Relaxed structures: SrSiO3

The amount of Ir in SrSiO3 was varied, by putting it in place of one Si atom in cells of 40 and 20 atoms. In each cell the atoms and the lattice relaxed.

Ir substituting for Si in SrSiO3 (Pm-3m), 12.5% Ir, spin-polarized, relaxed in r2SCAN (our DFT code):
{"group": "Pm-3m", "cell": {"a": 7.399}, "sites": [["Ir", "1a", 0, 0, 0], ["O", "6e", 0, 0, 0.268], ["O", "6f", 0.2517, 0.5, 0.5], ["O", "12h", 0, 0.253, 0.5], ["Si", "1b", 0.5, 0.5, 0.5], ["Si", "3c", 0, 0.5, 0.5], ["Si", "3d", 0, 0, 0.5], ["Sr", "8g", 0.2525, 0.2525, 0.2525]]}

Ir substituting for Si in SrSiO3 (Pm-3m), 12.5% Ir, spin-polarized, relaxed in PBEsol (our DFT code):
{"group": "Pm-3m", "cell": {"a": 7.383}, "sites": [["Ir", "1a", 0, 0, 0], ["O", "6e", 0, 0, 0.267], ["O", "6f", 0.2515, 0.5, 0.5], ["O", "12h", 0, 0.2527, 0.5], ["Si", "1b", 0.5, 0.5, 0.5], ["Si", "3c", 0, 0.5, 0.5], ["Si", "3d", 0, 0, 0.5], ["Sr", "8g", 0.2524, 0.2524, 0.2524]]}

Ir substituting for Si in SrSiO3 (Pm-3m), 25% Ir, spin-polarized, relaxed in r2SCAN (our DFT code):
{"group": "Im-3m", "cell": {"a": 7.473}, "sites": [["Ir", "2a", 0, 0, 0], ["O", "12d", 0, 0.25, 0.5], ["O", "12e", 0, 0, 0.2668], ["Si", "6b", 0, 0, 0.5], ["Sr", "8c", 0.25, 0.25, 0.25]]}

Ir substituting for Si in SrSiO3 (Pm-3m), 25% Ir, spin-polarized, relaxed in PBEsol (our DFT code):
{"group": "Im-3m", "cell": {"a": 7.455}, "sites": [["Ir", "2a", 0, 0, 0], ["O", "12d", 0, 0.25, 0.5], ["O", "12e", 0, 0, 0.266], ["Si", "6b", 0, 0, 0.5], ["Sr", "8c", 0.25, 0.25, 0.25]]}

Ir substituting for Si in SrSiO3 (Pm-3m), 25% Ir, spin-polarized, relaxed in LDA (SIESTA):
{"group": "Im-3m", "cell": {"a": 7.402}, "sites": [["Ir", "2a", 0, 0, 0], ["O", "12d", 0, 0.25, 0.5], ["O", "12e", 0, 0, 0.2654], ["Si", "6b", 0, 0, 0.5], ["Sr", "8c", 0.25, 0.25, 0.25]]}
